Relaxed structures: Pt2SSe3

One point defect at a time was put into a sheet of Pt2SSe3: Se vacancy (site 1 of 6); S-on-Se antisite (site 6 of 6). The perfect cell has 36 atoms. Its lattice was held, and the atoms relaxed.

A neutral Se vacancy (site 1 of 6) in a sheet of Pt2SSe3, 36-atom cell, relaxed in HSE06:
35
Lattice="12.6353 0 0 0 10.942 0 0 0 15.7012" pbc="T T F"
Se 8.505 0.03 6.503
Se 5.268 1.824 6.45
Se 8.505 3.618 6.503
Se 5.267 5.456 6.458
Se 8.447 7.295 6.496
Se 5.267 9.134 6.458
Se 2.033 0.044 6.591
Se 2.033 3.603 6.591
Se 11.573 5.412 6.625
Se 2.081 7.295 6.551
Se 11.573 9.178 6.625
Pt 6.341 0.011 7.764
Pt 6.341 3.636 7.764
Pt 3.179 5.457 7.82
Pt 6.313 7.295 7.763
Pt 3.179 9.132 7.82
Pt 3.195 1.824 7.855
Pt 9.503 1.824 7.923
Pt 9.439 5.464 7.873
Pt 12.628 7.295 7.906
Pt 9.439 9.125 7.873
Pt 12.595 0.06 7.982
Pt 12.595 3.587 7.982
S 7.348 1.824 8.959
S 4.271 3.652 8.981
S 7.32 5.471 8.976
S 4.243 7.295 8.964
S 7.32 9.118 8.976
S 4.271 10.937 8.981
Se 10.481 0.005 9.25
Se 10.481 3.642 9.25
Se 1.094 5.467 9.194
Se 10.483 7.295 9.213
Se 1.094 9.122 9.194
Se 1.1 1.824 9.26

A neutral Se vacancy (site 1 of 6) in a sheet of Pt2SSe3, 36-atom cell, relaxed in PBEsol:
35
Lattice="12.6653 0 0 0 10.9672 0 0 0 15.7012" pbc="T T F"
Se 8.53 0.034 6.511
Se 5.28 1.828 6.453
Se 8.53 3.622 6.511
Se 5.279 5.467 6.461
Se 8.471 7.311 6.5
Se 5.279 9.156 6.461
Se 2.03 0.045 6.603
Se 2.03 3.611 6.603
Se 11.602 5.42 6.638
Se 2.083 7.311 6.56
Se 11.602 9.203 6.638
Pt 6.358 0.014 7.763
Pt 6.358 3.642 7.763
Pt 3.185 5.47 7.821
Pt 6.329 7.311 7.759
Pt 3.185 9.153 7.821
Pt 3.205 1.828 7.856
Pt 9.529 1.828 7.928
Pt 9.46 5.476 7.876
Pt 12.658 7.311 7.91
Pt 9.46 9.146 7.876
Pt 12.623 0.065 7.989
Pt 12.623 3.591 7.989
S 7.361 1.828 8.944
S 4.257 7.311 8.947
S 4.281 3.66 8.966
S 7.339 5.484 8.962
S 7.339 9.139 8.962
S 4.281 10.963 8.966
Se 10.506 0.005 9.248
Se 10.506 3.65 9.248
Se 1.099 5.484 9.188
Se 10.505 7.311 9.208
Se 1.099 9.139 9.188
Se 1.103 1.828 9.258

A neutral Se vacancy (site 1 of 6) in a sheet of Pt2SSe3, 36-atom cell, relaxed in r2SCAN:
35
Lattice="12.676 0 0 0 10.9785 0 0 0 15.7012" pbc="T T F"
Se 5.283 1.83 6.434
Se 5.283 5.474 6.442
Se 5.283 9.164 6.442
Se 8.53 0.03 6.487
Se 8.53 3.629 6.487
Se 2.088 7.319 6.539
Se 8.475 7.319 6.478
Se 2.038 0.042 6.577
Se 2.038 3.618 6.577
Se 11.613 5.432 6.611
Se 11.613 9.206 6.611
Pt 6.36 0.012 7.764
Pt 6.36 3.647 7.764
Pt 3.189 5.477 7.823
Pt 6.335 7.319 7.761
Pt 3.189 9.161 7.823
Pt 3.204 1.83 7.854
Pt 9.527 1.83 7.923
Pt 9.469 5.482 7.87
Pt 12.671 7.319 7.91
Pt 9.469 9.156 7.87
Pt 12.639 0.055 7.983
Pt 12.639 3.604 7.983
S 7.361 1.83 8.974
S 4.283 3.663 8.996
S 7.347 5.489 8.989
S 4.263 7.319 8.98
S 7.347 9.149 8.989
S 4.283 10.975 8.996
Se 1.103 5.493 9.214
Se 10.513 7.319 9.227
Se 1.103 9.145 9.214
Se 10.517 0.009 9.257
Se 1.097 1.83 9.269
Se 10.517 3.65 9.257

A neutral S-on-Se antisite (site 6 of 6) in a sheet of Pt2SSe3, 36-atom cell, relaxed in HSE06:
36
Lattice="12.6353 0 0 0 10.942 0 0 0 15.7012" pbc="T T F"
Se 5.253 1.824 6.488
Se 8.427 3.652 6.494
Se 5.27 5.473 6.476
Se 8.439 7.295 6.505
Se 5.27 9.116 6.476
Se 8.427 10.937 6.494
Se 11.567 1.824 6.58
Se 2.103 3.659 6.565
Se 11.588 5.465 6.636
Se 2.092 7.295 6.599
Se 11.588 9.124 6.636
Se 2.103 10.931 6.565
Pt 6.311 0.002 7.793
Pt 3.173 1.824 7.841
Pt 9.431 1.824 7.847
Pt 6.311 3.646 7.793
Pt 6.319 7.295 7.794
Pt 0.016 0.025 7.912
Pt 0.016 3.622 7.912
Pt 3.202 5.47 7.856
Pt 9.436 5.467 7.867
Pt 0.003 7.295 7.948
Pt 3.202 9.119 7.856
Pt 9.436 9.122 7.867
S 4.247 0.008 9.01
S 7.328 1.824 8.993
S 4.247 3.639 9.01
S 7.326 5.468 8.997
S 4.262 7.295 9.017
S 7.326 9.122 8.997
S 1.098 1.824 9.07
Se 10.49 0.016 9.205
Se 10.49 3.632 9.205
Se 1.106 5.448 9.234
Se 10.474 7.295 9.224
Se 1.106 9.141 9.234

A neutral S-on-Se antisite (site 6 of 6) in a sheet of Pt2SSe3, 36-atom cell, relaxed in PBEsol:
36
Lattice="12.6653 0 0 0 10.9672 0 0 0 15.7012" pbc="T T F"
Se 5.266 1.828 6.491
Se 8.449 3.661 6.499
Se 5.282 5.486 6.48
Se 8.461 7.311 6.511
Se 5.282 9.137 6.48
Se 8.449 10.962 6.499
Se 11.594 1.828 6.589
Se 2.106 3.668 6.573
Se 11.615 5.479 6.648
Se 2.094 7.311 6.609
Se 11.615 9.144 6.648
Se 2.106 10.954 6.573
Pt 6.326 0.002 7.791
Pt 3.181 1.828 7.841
Pt 9.452 1.828 7.848
Pt 6.326 3.654 7.791
Pt 6.335 7.311 7.793
Pt 0.016 0.026 7.917
Pt 0.016 3.63 7.917
Pt 3.211 5.483 7.858
Pt 9.458 5.479 7.869
Pt 3.211 9.14 7.858
Pt 9.458 9.143 7.869
Pt 0.003 7.311 7.955
S 4.258 0.009 8.996
S 7.345 1.828 8.98
S 4.258 3.647 8.996
S 7.342 5.48 8.984
S 4.274 7.311 9.004
S 7.342 9.143 8.984
S 1.101 1.828 9.06
Se 10.514 0.016 9.201
Se 10.514 3.639 9.201
Se 1.11 5.46 9.23
Se 10.497 7.311 9.221
Se 1.11 9.163 9.23

A neutral S-on-Se antisite (site 6 of 6) in a sheet of Pt2SSe3, 36-atom cell, relaxed in r2SCAN:
36
Lattice="12.676 0 0 0 10.9785 0 0 0 15.7012" pbc="T T F"
Se 5.27 1.83 6.471
Se 8.456 3.665 6.479
Se 5.286 5.491 6.461
Se 8.467 7.319 6.491
Se 5.286 9.147 6.461
Se 8.456 10.974 6.479
Se 11.605 1.83 6.566
Se 2.108 3.671 6.55
Se 11.625 5.485 6.623
Se 2.098 7.319 6.585
Se 11.625 9.153 6.623
Se 2.108 10.967 6.55
Pt 6.331 0.002 7.791
Pt 3.184 1.83 7.84
Pt 9.462 1.83 7.847
Pt 6.331 3.658 7.791
Pt 6.339 7.319 7.793
Pt 0.016 0.025 7.913
Pt 0.016 3.635 7.913
Pt 3.212 5.488 7.856
Pt 9.467 5.485 7.867
Pt 3.212 9.15 7.856
Pt 9.467 9.153 7.867
Pt 0.003 7.319 7.95
S 4.261 0.008 9.023
S 7.352 1.83 9.006
S 4.261 3.651 9.023
S 7.349 5.486 9.011
S 4.277 7.319 9.03
S 7.349 9.152 9.011
S 1.101 1.83 9.084
Se 10.523 0.016 9.221
Se 10.523 3.644 9.221
Se 1.11 5.466 9.25
Se 10.507 7.319 9.24
Se 1.11 9.172 9.25
